Computed properties of Pd6Sn2Si (P-62m)

The starting structure is a calculated one from the Open Quantum Materials Database.

Method
Our DFT code relaxed the cell in r2SCAN, with our DFT code's soft PAW datasets, plane waves to 500 eV, Gaussian smearing of 0.1 eV. A copy was also relaxed with PBEsol (our DFT code) and the machine-learned potential PET-MAD-S 1.6.

Computing times, on virtual CPUs of a shared AMD EPYC server
Method | k-points | One run
r2SCAN (our DFT code) | 5×5×9 | 50 s on 1 CPU
r2SCAN (VASP) | 5×5×9 | not given
PBEsol (our DFT code) | 5×5×9 | 33 s on 1 CPU
OFR2 (VASP) | 5×5×9 | not given
r2SCAN (our DFT code, second run) | 5×5×9 | 38 s on 1 CPU
HSE06 (our DFT code) | 5×5×9 | 69 s on 6 CPUs
PET-MAD-S 1.6 | n/a | under 1 s on 1 CPU
One run is the wall time to compute the 9-atom cell from scratch, at fixed geometry with those k-points, plus any analysis of its bands, orbitals and charges, which differs between methods.

The density of states is a broadened average over interpolated bands, and can be 20% or more from the value at the Fermi level itself.

Properties
Property | r2SCAN | PBEsol | PET-MAD-S 1.6
Formation energy (eV/atom) | −0.624 | −0.668 | −0.603
Volume per atom (Å³) | 16.09 | 15.76 | 16.15
Bulk modulus (GPa) | n/a | 168 | 136
Density of states at E_F (states/eV per atom) | 0.23 | 0.24 | n/a
Shear modulus (GPa) | n/a | 52 | 38
Debye temperature from elasticity (K) | n/a | 296 | 254
Highest phonon at Γ (cm⁻¹) | n/a | 364 | 356

It has no band gap in r2SCAN. It has none in HSE06 either.

Stability
At 0 K, PBEsol finds no imaginary vibration at the zone centre, though PET-MAD-S 1.6 finds a vibration that is very soft or unstable.

Structure
The crystal is hexagonal (P-62m). Its primitive cell in extended XYZ format, in Å:
9
Lattice="6.9393 0 0 -3.4697 6.0096 0 0 0 3.4717" pbc="T T T"
Si 0 0 1.736
Pd -2.619 4.536 0
Pd 5.238 0 0
Pd 0.851 1.474 0
Pd -1.318 2.282 1.736
Pd 2.635 0 1.736
Pd 2.152 3.727 1.736
Sn 3.47 2.003 0
Sn 0 4.006 0